Relaxed structures: CoAl

In strained CoAl, one Al atom in 16 was replaced by Zn or In. All runs used one cell of 32 atoms, in which the atoms and the lattice normal to the strained plane relaxed.

CoAl (P4/mmm), under -2% of biaxial strain in the (001) plane, relaxed in PBE (VASP):
{"group": "P4/mmm", "cell": {"a": 2.794, "c": 2.909}, "sites": [["Al", "1a", 0, 0, 0], ["Co", "1d", 0.5, 0.5, 0.5]]}

Zn substituting for Al in CoAl (P4/mmm), under -2% of biaxial strain in the (001) plane, 1 in 16, relaxed in PBE (VASP):
{"group": "I4/mmm", "cell": {"a": 7.902, "c": 11.628}, "sites": [["Al", "2b", 0, 0, 0.5], ["Al", "4c", 0, 0.5, 0], ["Al", "4d", 0, 0.5, 0.25], ["Al", "4e", 0, 0, 0.2499], ["Al", "8f", 0.25, 0.25, 0.25], ["Al", "8h", 0.2489, 0.2489, 0], ["Co", "16n", 0, 0.2497, 0.3753], ["Co", "16n", 0, 0.2513, 0.1262], ["Zn", "2a", 0, 0, 0]]}

In substituting for Al in CoAl (P4/mmm), under -2% of biaxial strain in the (001) plane, 1 in 16, spin-polarized, relaxed in PBE (VASP):
{"group": "I4/mmm", "cell": {"a": 7.902, "c": 11.867}, "sites": [["Al", "2b", 0, 0, 0.5], ["Al", "4c", 0, 0.5, 0], ["Al", "4d", 0, 0.5, 0.25], ["Al", "4e", 0, 0, 0.2524], ["Al", "8f", 0.25, 0.25, 0.25], ["Al", "8h", 0.2472, 0.2472, 0.5], ["Co", "16n", 0, 0.25, 0.3751], ["Co", "16n", 0, 0.2557, 0.1288], ["In", "2a", 0, 0, 0]]}
